Relaxed structures: Mn3Ge

The amount of In in Mn3Ge was varied, by putting it in place of one Ge atom in cells of 24 and 16 atoms. In each cell the atoms and the lattice relaxed.

In substituting for Ge in Mn3Ge (P63/mmc), 16.7% In, spin-polarized, relaxed in PBEsol:
{"group": "R32", "cell": {"a": 8.879, "c": 12.384}, "sites": [["Ge", "6c", 0, 0, 0.3336], ["Ge", "9e", 0, 0.3351, 0.5], ["In", "3a", 0, 0, 0], ["Mn", "9d", 0, 0.5032, 0], ["Mn", "9e", 0, 0.8299, 0.5], ["Mn", "18f", 0.0015, 0.8229, 0.1711], ["Mn", "18f", 0.007, 0.5109, 0.3322]]}

In substituting for Ge in Mn3Ge (P63/mmc), 16.7% In, spin-polarized, relaxed in HSE06 (doubtful):
{"group": "R32", "cell": {"a": 10.022, "c": 13.891}, "sites": [["Ge", "6c", 0, 0, 0.1676], ["Ge", "9d", 0, 0.3337, 0], ["In", "3b", 0, 0, 0.5], ["Mn", "9d", 0, 0.8363, 0], ["Mn", "9e", 0, 0.498, 0.5], ["Mn", "18f", 0.0002, 0.8316, 0.6688], ["Mn", "18f", 0.0035, 0.5015, 0.8327]]}

In substituting for Ge in Mn3Ge (P63/mmc), 25% In, spin-polarized, relaxed in PBEsol:
{"group": "P-6m2", "cell": {"a": 5.153, "c": 8.263}, "sites": [["Ge", "1b", 0, 0, 0.5], ["Ge", "2h", "1/3", "2/3", 0.2418], ["In", "1a", 0, 0, 0], ["Mn", "3j", 0.5114, 0.0228, 0], ["Mn", "3k", 0.0001, 0.5001, 0.5], ["Mn", "6n", 0.3535, 0.1768, 0.259]]}

In substituting for Ge in Mn3Ge (P63/mmc), 25% In, spin-polarized, relaxed in r2SCAN (doubtful):
{"group": "P-6m2", "cell": {"a": 5.562, "c": 8.919}, "sites": [["Ge", "1b", 0, 0, 0.5], ["Ge", "2h", "1/3", "2/3", 0.2504], ["In", "1a", 0, 0, 0], ["Mn", "3j", 0.003, 0.5015, 0], ["Mn", "3k", 0.0054, 0.5027, 0.5], ["Mn", "6n", 0.3336, 0.1668, 0.2562]]}

In substituting for Ge in Mn3Ge (P63/mmc), 25% In, spin-polarized, relaxed in HSE06 (doubtful):
{"group": "P-6m2", "cell": {"a": 5.833, "c": 9.277}, "sites": [["Ge", "1b", 0, 0, 0.5], ["Ge", "2h", "1/3", "2/3", 0.2529], ["In", "1a", 0, 0, 0], ["Mn", "3j", 0.5001, 0.0002, 0], ["Mn", "3k", 0.0039, 0.502, 0.5], ["Mn", "6n", 0.3341, 0.1671, 0.2563]]}
